Relaxed structures: Fe2As

Films of Fe2As with (001) faces were cut to different thicknesses. Each has the bulk's composition, and bare surfaces. The in-plane lattice was held at the bulk's, and all atoms relaxed.

The (001) surface of Fe2As (P4/nmm), 5.8 Å film, spin-polarized, relaxed in PBEsol (VASP):
6
Lattice="3.5705 0 0 0 3.5705 0 0 0 16.7326" pbc="T T F"
As 1.785 0 6.601
Fe 0 1.785 6.725
Fe 0 0 8.366
Fe 1.785 1.785 8.366
Fe 1.785 0 10.008
As 0 1.785 10.132

The (001) surface of Fe2As (P4/nmm), 17.3 Å film, spin-polarized, relaxed in PBEsol (VASP):
18
Lattice="3.5705 0 0 0 3.5705 0 0 0 28.2886" pbc="T T F"
As 1.785 0 6.677
Fe 0 1.785 6.714
Fe 0 0 8.359
Fe 1.785 1.785 8.359
As 0 1.785 9.958
Fe 1.785 0 10.24
Fe 0 1.785 12.288
As 1.785 0 12.585
Fe 0 0 14.144
Fe 1.785 1.785 14.144
As 0 1.785 15.703
Fe 1.785 0 16
Fe 0 1.785 18.048
As 1.785 0 18.33
Fe 0 0 19.93
Fe 1.785 1.785 19.93
Fe 1.785 0 21.575
As 0 1.785 21.612
